Relaxed structures: Ti5Al2C3

In Ti5Al2C3, every Ti atom was replaced by Zr, Nb or Hf. Each began in the structure of Ti5Al2C3, and the atoms and the lattice relaxed within its symmetry.

Zr5Al2C3 (R-3m), held on the lattice of Ti5Al2C3, relaxed in PBEsol (VASP):
{"group": "R-3m", "cell": {"a": 3.047, "c": 48.182}, "sites": [["Al", "6c", 0, 0, 0.4031], ["C", "3a", 0, 0, 0], ["C", "6c", 0, 0, 0.1385], ["Zr", "3b", 0, 0, 0.5], ["Zr", "6c", 0, 0, 0.2198], ["Zr", "6c", 0, 0, 0.3072]]}
